Relaxed structures: Ag2CO3

The amount of P in Ag2CO3 was varied, by putting it in place of one C atom in cells of 48 and 24 atoms. In each cell the atoms and the lattice relaxed.

Ag2CO3 (P21/m), relaxed in r2SCAN+D3(BJ)-ATM+SOC:
{"group": "P2_1/m", "cell": {"a": 3.139, "b": 9.618, "c": 4.885, "beta": 92.82}, "sites": [["Ag", "4f", 0.2361, 0.5721, 0.1999], ["C", "2e", 0.2101, 0.25, 0.285], ["O", "2e", 0.0387, 0.25, 0.0382], ["O", "4f", 0.2954, 0.1346, 0.4069]]}

Ag2CO3 (P21/m), relaxed in HSE06:
{"group": "P2_1/m", "cell": {"a": 3.441, "b": 9.676, "c": 4.985, "beta": 97.76}, "sites": [["Ag", "4f", 0.2183, 0.5727, 0.2139], ["C", "2e", 0.1969, 0.25, 0.2781], ["O", "2e", 0.0072, 0.25, 0.0367], ["O", "4f", 0.2898, 0.1358, 0.3984]]}

P substituting for C in Ag2CO3 (P21/m), 12.5% P, relaxed in r2SCAN:
48
Lattice="-6.0866 0 -4.839 6.5283 0 -5.0499 0 -9.7761 0" pbc="T T T"
O 0.491 -7.332 -9.698
Ag 1.104 -4.301 -9.038
Ag 1.104 -0.587 -9.038
C 0.963 -7.332 -8.499
O 1.202 -8.445 -7.902
O 1.202 -6.219 -7.902
O -1.87 -8.445 -7.762
O -1.87 -6.219 -7.762
O 2.581 -3.715 -7.159
O 2.581 -1.173 -7.159
O -0.591 -3.563 -7.017
O -0.591 -1.325 -7.017
C -0.172 -2.444 -6.668
C -3.44 -2.444 -6.258
P 2.459 -2.444 -6.349
Ag 2.507 -8.952 -5.962
Ag 2.507 -5.712 -5.962
Ag -3.589 -9.082 -5.861
Ag -3.589 -5.582 -5.861
Ag -0.47 -9.1 -5.826
Ag -0.47 -5.564 -5.826
O 0.897 -2.444 -5.744
O -2.871 -2.444 -5.098
O 3.284 -2.444 -5.063
O -2.856 -7.332 -4.693
O 0.354 -7.332 -4.685
O 3.504 -7.332 -4.725
Ag 3.967 -4.304 -4.026
Ag 3.967 -0.584 -4.026
Ag -2.166 -4.197 -3.895
Ag -2.166 -0.691 -3.895
Ag 0.875 -4.121 -3.804
Ag 0.875 -0.767 -3.804
C -2.409 -7.332 -3.477
C 0.789 -7.332 -3.455
C 3.977 -7.332 -3.523
O -2.192 -8.445 -2.876
O 1 -8.444 -2.853
O -2.192 -6.219 -2.876
O 1 -6.22 -2.853
O -0.772 -3.558 -1.953
O 2.361 -3.556 -1.998
O -0.772 -1.33 -1.953
O 2.361 -1.332 -1.998
C -0.538 -2.444 -1.357
Ag -0.835 -9.016 -1.013
Ag -0.835 -5.648 -1.013
O -0.056 -2.444 -0.154

P substituting for C in Ag2CO3 (P21/m), 12.5% P, relaxed in PBEsol:
48
Lattice="-5.9291 0 -4.7567 6.5318 0 -5.1809 0 -9.7097 0" pbc="T T T"
O 0.49 -7.282 -9.734
Ag 1.262 -4.277 -9.093
Ag 1.262 -0.578 -9.093
C 1.026 -7.282 -8.556
O 1.293 -8.399 -7.968
O 1.293 -6.166 -7.968
O -1.754 -8.398 -7.755
O -1.754 -6.167 -7.755
O 2.712 -3.705 -7.232
O 2.712 -1.15 -7.232
O -0.446 -3.55 -7.03
O -0.446 -1.304 -7.03
C -0.02 -2.427 -6.679
P 2.606 -2.427 -6.411
C -3.235 -2.427 -6.22
Ag 2.555 -8.917 -6.028
Ag 2.555 -5.647 -6.028
Ag -0.37 -9.077 -5.824
Ag -3.457 -9.044 -5.815
Ag -3.457 -5.521 -5.815
Ag -0.37 -5.487 -5.824
O 1.055 -2.427 -5.764
O -2.642 -2.427 -5.067
O 3.478 -2.427 -5.142
O 3.376 -7.282 -4.772
O -2.88 -7.282 -4.658
O 0.27 -7.282 -4.695
Ag 4.021 -4.299 -4.126
Ag 4.021 -0.556 -4.126
Ag -2.039 -4.183 -3.88
Ag 1 -4.105 -3.857
Ag 1 -0.75 -3.857
Ag -2.039 -0.671 -3.88
C 3.91 -7.282 -3.591
C -2.382 -7.282 -3.455
C 0.756 -7.282 -3.477
O -2.146 -8.399 -2.86
O 0.985 -8.398 -2.88
O -2.146 -6.166 -2.86
O 0.985 -6.167 -2.88
O -0.68 -3.545 -1.968
O 2.401 -3.542 -2.042
O -0.68 -1.31 -1.968
O 2.401 -1.312 -2.042
C -0.441 -2.427 -1.373
Ag -0.817 -8.988 -1.009
Ag -0.817 -5.576 -1.009
O 0.059 -2.427 -0.171

P substituting for C in Ag2CO3 (P21/m), 12.5% P, relaxed in r2SCAN+D3(BJ)-ATM+SOC:
48
Lattice="-6.0545 0 -4.8589 6.4286 0 -4.9885 0 -9.7532 0" pbc="T T T"
O 0.47 -7.315 -9.666
Ag 1.028 -4.287 -8.993
Ag 1.028 -0.59 -8.993
C 0.921 -7.315 -8.459
O 1.151 -8.428 -7.859
O 1.151 -6.202 -7.859
O -1.89 -8.427 -7.746
O -1.89 -6.203 -7.746
O 2.503 -3.709 -7.119
O 2.503 -1.168 -7.119
O -0.657 -3.557 -6.989
O -0.657 -1.32 -6.989
C -0.243 -2.438 -6.637
C -3.465 -2.438 -6.258
P 2.383 -2.438 -6.309
Ag -3.59 -9.058 -5.857
Ag 2.441 -8.932 -5.912
Ag 2.441 -5.698 -5.912
Ag -3.59 -5.572 -5.857
Ag -0.512 -9.067 -5.806
Ag -0.512 -5.563 -5.806
O 0.822 -2.438 -5.707
O -2.908 -2.438 -5.092
O 3.204 -2.438 -5.022
O -2.819 -7.315 -4.7
O 0.359 -7.315 -4.67
O 3.475 -7.315 -4.696
Ag 3.907 -4.29 -3.991
Ag 3.907 -0.587 -3.991
Ag -2.17 -4.18 -3.896
Ag -2.17 -0.696 -3.896
Ag 0.84 -4.117 -3.795
Ag 0.84 -0.759 -3.795
C -2.387 -7.315 -3.479
C 3.931 -7.315 -3.488
C 0.78 -7.315 -3.436
O -2.175 -8.427 -2.877
O -2.175 -6.202 -2.877
O 0.986 -8.426 -2.833
O 0.986 -6.203 -2.833
O 2.309 -3.55 -1.98
O 2.309 -1.326 -1.98
O -0.791 -3.552 -1.949
O -0.791 -1.324 -1.949
C -0.559 -2.438 -1.353
Ag -0.831 -8.989 -1.009
Ag -0.831 -5.641 -1.009
O -0.085 -2.438 -0.146

P substituting for C in Ag2CO3 (P21/m), 12.5% P, relaxed in HSE06:
48
Lattice="-6.2779 0 -4.6973 7.2032 0 -5.4927 0 -9.7503 0" pbc="T T T"
O 0.909 -7.313 -10.001
Ag 1.607 -4.276 -9.3
Ag 1.607 -0.6 -9.3
C 1.43 -7.313 -8.825
O 1.689 -8.418 -8.241
O 1.689 -6.207 -8.241
O -1.654 -8.418 -7.93
O -1.654 -6.207 -7.93
O 3.062 -3.7 -7.395
O 3.062 -1.175 -7.395
O -0.219 -3.548 -7.164
O -0.219 -1.327 -7.164
C 0.242 -2.438 -6.847
P 2.903 -2.438 -6.584
Ag 3.174 -8.895 -6.401
Ag 3.174 -5.73 -6.401
C -3.434 -2.438 -6.244
Ag -0.11 -9.129 -5.994
Ag -0.11 -5.496 -5.994
O 1.347 -2.438 -6.015
Ag -3.537 -9.033 -5.943
Ag -3.537 -5.593 -5.943
O 3.703 -2.438 -5.285
O -2.857 -2.438 -5.101
O 3.883 -7.313 -5.018
O 0.466 -7.313 -4.872
O -2.916 -7.313 -4.707
Ag 4.281 -4.264 -4.185
Ag 4.281 -0.611 -4.185
Ag -2.123 -4.169 -3.898
Ag -2.123 -0.706 -3.898
C 4.379 -7.313 -3.827
Ag 0.881 -3.976 -3.762
Ag 0.881 -0.9 -3.762
C 0.964 -7.313 -3.67
C -2.426 -7.313 -3.517
O 1.2 -8.423 -3.087
O 1.2 -6.203 -3.087
O -2.191 -8.42 -2.923
O -2.191 -6.205 -2.923
O 2.555 -3.544 -2.126
O 2.555 -1.331 -2.126
O -0.823 -3.544 -1.865
O -0.823 -1.331 -1.865
C -0.55 -2.438 -1.286
Ag -0.718 -8.966 -1.1
Ag -0.718 -5.659 -1.1
O 0.018 -2.438 -0.131

P substituting for C in Ag2CO3 (P21/m), 25% P, relaxed in r2SCAN:
24
Lattice="-2.9687 0 -4.9194 3.2779 0 -4.9432 0 -9.9886 0" pbc="T T T"
C 0.887 -7.491 -8.429
O 1.057 -8.605 -7.806
O 1.057 -6.378 -7.806
O -0.673 -3.619 -6.927
O -0.673 -1.375 -6.927
C -0.26 -2.497 -6.583
P 2.368 -2.497 -6.288
Ag 2.382 -9.153 -5.894
Ag 2.382 -5.829 -5.894
Ag -0.616 -9.187 -5.843
Ag -0.616 -5.796 -5.843
O 0.817 -2.497 -5.651
O 3.224 -2.497 -5.02
O -2.718 -7.491 -4.733
O 0.396 -7.491 -4.626
Ag -2.342 -4.433 -4
Ag -2.342 -0.561 -4
Ag 0.821 -4.363 -3.885
Ag 0.821 -0.631 -3.885
C 0.76 -7.491 -3.381
O 0.941 -8.606 -2.767
O 0.941 -6.377 -2.767
O -0.813 -3.768 -2.169
O -0.813 -1.226 -2.169

P substituting for C in Ag2CO3 (P21/m), 25% P, relaxed in PBEsol:
24
Lattice="-2.8436 0 -4.869 3.3348 0 -5.0102 0 -9.9399 0" pbc="T T T"
O 0.468 -7.455 -9.654
C 0.924 -7.455 -8.445
O 1.151 -8.572 -7.838
O 1.151 -6.338 -7.838
O -0.492 -3.611 -6.94
O -0.492 -1.359 -6.94
C -0.072 -2.485 -6.59
P 2.549 -2.485 -6.338
Ag 2.474 -9.16 -5.965
Ag 2.474 -5.75 -5.965
Ag -0.477 -9.191 -5.844
Ag -0.477 -5.719 -5.844
O 1.003 -2.485 -5.665
O -2.735 -2.485 -4.943
O 0.227 -7.455 -4.586
Ag -2.192 -4.428 -3.969
Ag -2.192 -0.542 -3.969
Ag 0.95 -4.357 -3.919
Ag 0.95 -0.613 -3.919
C 0.71 -7.455 -3.377
O 0.942 -8.573 -2.777
O 0.942 -6.337 -2.777
O -0.701 -3.761 -2.163
O -0.701 -1.209 -2.163

P substituting for C in Ag2CO3 (P21/m), 25% P, relaxed in r2SCAN+D3(BJ)-ATM+SOC:
24
Lattice="-2.9629 0 -4.9219 3.2192 0 -4.9141 0 -9.9618 0" pbc="T T T"
C 0.861 -7.471 -8.402
O 1.016 -8.584 -7.776
O 1.016 -6.358 -7.776
O -0.728 -3.612 -6.914
O -0.728 -1.369 -6.914
C -0.321 -2.49 -6.565
P 2.301 -2.49 -6.254
Ag 2.333 -9.123 -5.857
Ag 2.333 -5.82 -5.857
Ag -0.649 -9.155 -5.832
Ag -0.649 -5.787 -5.832
O 0.748 -2.49 -5.622
O 3.152 -2.49 -4.984
O -2.655 -7.471 -4.743
O 0.427 -7.471 -4.635
Ag -2.341 -4.416 -3.996
Ag -2.341 -0.564 -3.996
Ag 0.781 -4.35 -3.881
Ag 0.781 -0.631 -3.881
C 0.756 -7.471 -3.379
O 0.921 -8.585 -2.762
O 0.921 -6.357 -2.762
O -0.823 -3.761 -2.163
O -0.823 -1.22 -2.163

P substituting for C in Ag2CO3 (P21/m), 25% P, relaxed in HSE06:
24
Lattice="-2.9992 0 -4.8847 3.5569 0 -5.0563 0 -10.0256 0" pbc="T T T"
O 0.636 -7.519 -9.737
C 1.053 -7.519 -8.527
O 1.264 -8.629 -7.921
O 1.264 -6.409 -7.921
O -0.454 -3.623 -6.949
O -0.454 -1.39 -6.949
C -0.018 -2.506 -6.626
P 2.631 -2.506 -6.383
Ag 2.648 -9.179 -6.061
Ag 2.648 -5.859 -6.061
Ag -0.459 -9.218 -5.898
Ag -0.459 -5.821 -5.898
O 1.087 -2.506 -5.76
O 3.484 -2.506 -5.121
O 0.397 -7.519 -4.626
Ag -2.348 -4.445 -3.979
Ag -2.348 -0.568 -3.979
Ag 0.938 -4.341 -3.828
Ag 0.938 -0.672 -3.828
C 0.845 -7.519 -3.417
O 1.064 -8.629 -2.817
O 1.064 -6.409 -2.817
O -0.808 -3.774 -2.151
O -0.808 -1.239 -2.151
